Relaxed structures: NbPt2

Films of NbPt2 with (110) faces were cut to different thicknesses. Each has the bulk's composition, and bare surfaces. The in-plane lattice was held at the bulk's, and all atoms relaxed.

The (110) surface of NbPt2 (Immm), 4.6 Å film, relaxed in r2SCAN:
6
Lattice="4.9053 0.0052 0 -2.4136 4.2201 0 0 0 15.2789" pbc="T T F"
Nb -0.672 1.175 6.544
Pt 1.836 2.648 6.532
Pt -0.722 3.985 6.532
Pt 3.22 0.229 8.747
Pt 0.662 1.566 8.747
Nb -1.735 3.034 8.735

The (110) surface of NbPt2 (Immm), 4.6 Å film, relaxed in PBEsol:
6
Lattice="4.8721 0 0 -2.4016 4.1993 0 0 0 15.2789" pbc="T T F"
Pt 1.79 2.67 6.542
Pt -0.739 4.011 6.542
Nb -0.693 1.211 6.554
Pt 3.215 0.177 8.737
Pt 0.687 1.518 8.737
Nb -1.703 2.977 8.725

The (110) surface of NbPt2 (Immm), 6.8 Å film, relaxed in r2SCAN:
9
Lattice="4.9053 0.0052 0 -2.4136 4.2201 0 0 0 17.5578" pbc="T T F"
Nb -0.399 0.697 6.46
Pt 2.112 2.134 6.48
Pt -0.418 3.487 6.48
Pt 3.341 0.034 8.779
Pt 0.769 1.363 8.779
Nb -1.605 2.806 8.779
Nb -0.397 0.694 11.098
Pt 2.114 2.13 11.078
Pt -0.416 3.483 11.078

The (110) surface of NbPt2 (Immm), 6.8 Å film, relaxed in PBEsol:
9
Lattice="4.8721 0 0 -2.4016 4.1993 0 0 0 17.5578" pbc="T T F"
Nb -0.399 0.698 6.469
Pt 2.089 2.122 6.49
Pt -0.418 3.475 6.49
Pt 3.314 0.027 8.779
Pt 0.767 1.357 8.779
Nb -1.597 2.792 8.779
Nb -0.392 0.686 11.089
Pt 2.096 2.109 11.067
Pt -0.41 3.462 11.067

The (110) surface of NbPt2 (Immm), 9.1 Å film, relaxed in r2SCAN:
12
Lattice="4.9053 0.0052 0 -2.4136 4.2201 0 0 0 19.8367" pbc="T T F"
Nb -0.218 0.381 6.417
Pt 2.291 1.814 6.417
Pt -0.233 3.171 6.417
Pt 0.925 1.117 8.738
Nb -1.446 2.529 8.694
Pt 1.06 3.995 8.738
Nb -0.152 0.266 11.143
Pt 2.382 1.682 11.099
Pt -0.166 3.025 11.099
Pt 1.016 0.986 13.42
Nb -1.38 2.413 13.419
Pt 1.127 3.849 13.42

The (110) surface of NbPt2 (Immm), 9.1 Å film, relaxed in PBEsol:
12
Lattice="4.8721 0 0 -2.4016 4.1993 0 0 0 19.8367" pbc="T T F"
Nb -0.137 0.239 6.492
Pt 2.363 1.623 6.49
Pt -0.126 2.985 6.49
Nb -1.501 2.625 8.734
Pt 0.852 1.261 8.758
Pt 0.951 4.105 8.758
Nb -0.089 0.156 11.103
Pt 2.43 1.519 11.079
Pt -0.071 2.875 11.079
Pt 0.919 1.158 13.346
Nb -1.454 2.542 13.345
Pt 1.006 3.995 13.346

The (110) surface of NbPt2 (Immm), 11.4 Å film, relaxed in r2SCAN:
15
Lattice="4.9053 0.0052 0 -2.4136 4.2201 0 0 0 22.1156" pbc="T T F"
Nb -0.685 1.198 6.522
Pt 1.785 2.668 6.505
Pt -0.713 4.039 6.505
Nb -1.614 2.823 8.739
Pt 3.286 0.043 8.762
Pt 0.789 1.415 8.762
Pt 2.49 1.409 11.058
Pt 0.015 2.794 11.058
Nb -2.407 4.209 11.058
Nb -0.786 1.374 13.377
Pt 1.716 2.787 13.353
Pt -0.781 4.16 13.353
Pt 3.217 0.163 15.611
Pt 0.72 1.535 15.611
Nb -1.715 3 15.594

The (110) surface of NbPt2 (Immm), 11.4 Å film, relaxed in PBEsol:
15
Lattice="4.8721 0 0 -2.4016 4.1993 0 0 0 22.1156" pbc="T T F"
Nb -0.714 1.248 6.547
Pt 1.732 2.703 6.539
Pt -0.737 4.077 6.539
Pt 3.257 0.044 8.778
Pt 0.781 1.414 8.778
Nb -1.612 2.818 8.753
Pt 2.472 1.399 11.058
Pt 0.011 2.778 11.058
Nb -2.395 4.188 11.058
Pt 1.703 2.762 13.338
Pt -0.774 4.132 13.338
Nb -0.777 1.359 13.363
Pt 3.221 0.099 15.576
Pt 0.752 1.474 15.576
Nb -1.675 2.929 15.568
